Relaxed structures: Ti5Ge3

In Ti5Ge3, one Ti atom in 20 (15-fold site) was replaced by Cu or Au. All runs used one cell of 32 atoms, in which the atoms and the lattice relaxed.

Ti5Ge3 (P63/mcm), relaxed in r2SCAN+D3(BJ):
{"group": "P6_3/mcm", "cell": {"a": 7.502, "c": 5.159}, "sites": [["Ge", "6g", 0, 0.3897, 0.75], ["Ti", "4d", "1/3", "2/3", 0], ["Ti", "6g", 0, 0.25, 0.25]]}

Cu substituting for Ti (15-fold site) in Ti5Ge3 (P63/mcm), 1 in 20, relaxed in r2SCAN:
{"group": "Amm2", "cell": {"a": 10.432, "b": 12.94, "c": 7.564}, "sites": [["Cu", "2b", 0.5, 0, 0.2401], ["Ge", "2a", 0, 0, 0.6086], ["Ge", "2b", 0.5, 0, 0.6109], ["Ge", "4c", 0.2475, 0, 0.3909], ["Ge", "4d", 0, 0.1947, 0.1953], ["Ge", "4e", 0.5, 0.1929, 0.1979], ["Ge", "8f", 0.25, 0.1947, 0.8052], ["Ti", "2a", 0, 0, 0.253], ["Ti", "4c", 0.2509, 0, 0.7457], ["Ti", "4d", 0, 0.1238, 0.8758], ["Ti", "4e", 0.5, 0.1232, 0.8766], ["Ti", "8f", 0.1254, 0.1676, 0.5002], ["Ti", "8f", 0.2479, 0.1228, 0.1234], ["Ti", "8f", 0.3752, 0.1671, 0.5021]]}

Cu substituting for Ti (15-fold site) in Ti5Ge3 (P63/mcm), 1 in 20, relaxed in PBEsol:
{"group": "Amm2", "cell": {"a": 10.331, "b": 12.85, "c": 7.516}, "sites": [["Cu", "2a", 0, 0, 0.2441], ["Ge", "2a", 0, 0, 0.61], ["Ge", "2b", 0.5, 0, 0.6078], ["Ge", "4c", 0.2517, 0, 0.3915], ["Ge", "4d", 0, 0.1936, 0.1984], ["Ge", "4e", 0.5, 0.1951, 0.1954], ["Ge", "8f", 0.25, 0.1951, 0.8045], ["Ti", "2b", 0.5, 0, 0.2523], ["Ti", "4c", 0.2495, 0, 0.746], ["Ti", "4d", 0, 0.1223, 0.8774], ["Ti", "4e", 0.5, 0.1235, 0.8759], ["Ti", "8f", 0.1248, 0.1674, 0.5021], ["Ti", "8f", 0.2518, 0.1223, 0.1227], ["Ti", "8f", 0.3745, 0.1676, 0.4999]]}

Cu substituting for Ti (15-fold site) in Ti5Ge3 (P63/mcm), 1 in 20, relaxed in r2SCAN+D3(BJ):
{"group": "Amm2", "cell": {"a": 10.348, "b": 12.859, "c": 7.522}, "sites": [["Cu", "2a", 0, 0, 0.2384], ["Ge", "2a", 0, 0, 0.611], ["Ge", "2b", 0.5, 0, 0.6081], ["Ge", "4c", 0.2523, 0, 0.3911], ["Ge", "4d", 0, 0.1932, 0.1984], ["Ge", "4e", 0.5, 0.1949, 0.1956], ["Ge", "8f", 0.2499, 0.1949, 0.805], ["Ti", "2b", 0.5, 0, 0.2522], ["Ti", "4c", 0.249, 0, 0.7463], ["Ti", "4d", 0, 0.1224, 0.8777], ["Ti", "4e", 0.5, 0.1232, 0.8765], ["Ti", "8f", 0.1248, 0.167, 0.5019], ["Ti", "8f", 0.2518, 0.1222, 0.1228], ["Ti", "8f", 0.3745, 0.1678, 0.5001]]}

Cu substituting for Ti (15-fold site) in Ti5Ge3 (P63/mcm), 1 in 20, relaxed in HSE06:
{"group": "Amm2", "cell": {"a": 10.388, "b": 12.9, "c": 7.541}, "sites": [["Cu", "2b", 0.5, 0, 0.2378], ["Ge", "2a", 0, 0, 0.6078], ["Ge", "2b", 0.5, 0, 0.6122], ["Ge", "4c", 0.246, 0, 0.3914], ["Ge", "4d", 0, 0.195, 0.1958], ["Ge", "4e", 0.5, 0.1944, 0.1984], ["Ge", "8f", 0.2503, 0.1951, 0.8049], ["Ti", "2a", 0, 0, 0.2517], ["Ti", "4c", 0.2511, 0, 0.747], ["Ti", "4d", 0, 0.1227, 0.8767], ["Ti", "4e", 0.5, 0.1227, 0.8779], ["Ti", "8f", 0.1251, 0.1679, 0.5006], ["Ti", "8f", 0.2472, 0.1219, 0.1221], ["Ti", "8f", 0.3747, 0.1664, 0.5015]]}

Cu substituting for Ti (15-fold site) in Ti5Ge3 (P63/mcm), 1 in 20, relaxed in HSE03:
{"group": "Amm2", "cell": {"a": 10.399, "b": 12.917, "c": 7.546}, "sites": [["Cu", "2a", 0, 0, 0.2375], ["Ge", "2a", 0, 0, 0.6118], ["Ge", "2b", 0.5, 0, 0.6078], ["Ge", "4c", 0.2537, 0, 0.3915], ["Ge", "4d", 0, 0.1944, 0.1983], ["Ge", "4e", 0.5, 0.195, 0.1957], ["Ge", "8f", 0.2497, 0.195, 0.8049], ["Ti", "2b", 0.5, 0, 0.2514], ["Ti", "4c", 0.2489, 0, 0.7472], ["Ti", "4d", 0, 0.1227, 0.8777], ["Ti", "4e", 0.5, 0.1229, 0.8766], ["Ti", "8f", 0.1252, 0.1666, 0.5016], ["Ti", "8f", 0.2528, 0.1221, 0.1224], ["Ti", "8f", 0.3748, 0.1678, 0.5005]]}

Au substituting for Ti (15-fold site) in Ti5Ge3 (P63/mcm), 1 in 20, relaxed in r2SCAN:
{"group": "Amm2", "cell": {"a": 10.445, "b": 12.997, "c": 7.572}, "sites": [["Au", "2a", 0, 0, 0.2057], ["Ge", "2a", 0, 0, 0.6194], ["Ge", "2b", 0.5, 0, 0.6083], ["Ge", "4c", 0.2585, 0, 0.3929], ["Ge", "4d", 0, 0.2013, 0.1991], ["Ge", "4e", 0.5, 0.1946, 0.1961], ["Ge", "8f", 0.249, 0.1944, 0.8061], ["Ti", "2b", 0.5, 0, 0.2518], ["Ti", "4c", 0.2493, 0, 0.7459], ["Ti", "4d", 0, 0.1224, 0.8818], ["Ti", "4e", 0.5, 0.1238, 0.8761], ["Ti", "8f", 0.1255, 0.1643, 0.5004], ["Ti", "8f", 0.253, 0.1238, 0.1251], ["Ti", "8f", 0.3745, 0.1684, 0.5011]]}

Au substituting for Ti (15-fold site) in Ti5Ge3 (P63/mcm), 1 in 20, relaxed in PBEsol:
{"group": "Amm2", "cell": {"a": 10.341, "b": 12.917, "c": 7.518}, "sites": [["Au", "2a", 0, 0, 0.2173], ["Ge", "2a", 0, 0, 0.618], ["Ge", "2b", 0.5, 0, 0.6071], ["Ge", "4c", 0.2576, 0, 0.3935], ["Ge", "4d", 0, 0.2021, 0.1989], ["Ge", "4e", 0.5, 0.195, 0.1957], ["Ge", "8f", 0.249, 0.1948, 0.8053], ["Ti", "2b", 0.5, 0, 0.2499], ["Ti", "4c", 0.2497, 0, 0.7469], ["Ti", "4d", 0, 0.1215, 0.8825], ["Ti", "4e", 0.5, 0.1237, 0.8757], ["Ti", "8f", 0.1255, 0.1647, 0.5002], ["Ti", "8f", 0.2522, 0.1235, 0.1244], ["Ti", "8f", 0.3745, 0.1683, 0.5005]]}

Au substituting for Ti (15-fold site) in Ti5Ge3 (P63/mcm), 1 in 20, relaxed in r2SCAN+D3(BJ):
{"group": "Amm2", "cell": {"a": 10.363, "b": 12.921, "c": 7.528}, "sites": [["Au", "2a", 0, 0, 0.2101], ["Ge", "2a", 0, 0, 0.6192], ["Ge", "2b", 0.5, 0, 0.6075], ["Ge", "4c", 0.2584, 0, 0.3932], ["Ge", "4d", 0, 0.2017, 0.1991], ["Ge", "4e", 0.5, 0.1948, 0.196], ["Ge", "8f", 0.2489, 0.1946, 0.8057], ["Ti", "2b", 0.5, 0, 0.2502], ["Ti", "4c", 0.2494, 0, 0.747], ["Ti", "4d", 0, 0.1218, 0.8824], ["Ti", "4e", 0.5, 0.1234, 0.8763], ["Ti", "8f", 0.1255, 0.1643, 0.5002], ["Ti", "8f", 0.2525, 0.1233, 0.1244], ["Ti", "8f", 0.3745, 0.1686, 0.5009]]}

Au substituting for Ti (15-fold site) in Ti5Ge3 (P63/mcm), 1 in 20, relaxed in HSE06:
{"group": "Amm2", "cell": {"a": 10.401, "b": 12.948, "c": 7.547}, "sites": [["Au", "2a", 0, 0, 0.2155], ["Ge", "2a", 0, 0, 0.6196], ["Ge", "2b", 0.5, 0, 0.6071], ["Ge", "4c", 0.2591, 0, 0.3934], ["Ge", "4d", 0, 0.2019, 0.1987], ["Ge", "4e", 0.5, 0.1949, 0.1962], ["Ge", "8f", 0.2488, 0.1949, 0.8054], ["Ti", "2b", 0.5, 0, 0.2502], ["Ti", "4c", 0.2492, 0, 0.7473], ["Ti", "4d", 0, 0.122, 0.8822], ["Ti", "4e", 0.5, 0.123, 0.8764], ["Ti", "8f", 0.1258, 0.164, 0.4997], ["Ti", "8f", 0.2539, 0.123, 0.1235], ["Ti", "8f", 0.3747, 0.1686, 0.5012]]}

Au substituting for Ti (15-fold site) in Ti5Ge3 (P63/mcm), 1 in 20, relaxed in HSE03:
{"group": "Amm2", "cell": {"a": 10.411, "b": 12.966, "c": 7.553}, "sites": [["Au", "2a", 0, 0, 0.2144], ["Ge", "2a", 0, 0, 0.6194], ["Ge", "2b", 0.5, 0, 0.6071], ["Ge", "4c", 0.259, 0, 0.3934], ["Ge", "4d", 0, 0.2019, 0.1987], ["Ge", "4e", 0.5, 0.1949, 0.1962], ["Ge", "8f", 0.2488, 0.1948, 0.8055], ["Ti", "2b", 0.5, 0, 0.2499], ["Ti", "4c", 0.2493, 0, 0.7474], ["Ti", "4d", 0, 0.1219, 0.8822], ["Ti", "4e", 0.5, 0.1231, 0.8764], ["Ti", "8f", 0.1257, 0.1641, 0.4997], ["Ti", "8f", 0.2538, 0.1231, 0.1238], ["Ti", "8f", 0.3747, 0.1686, 0.5011]]}
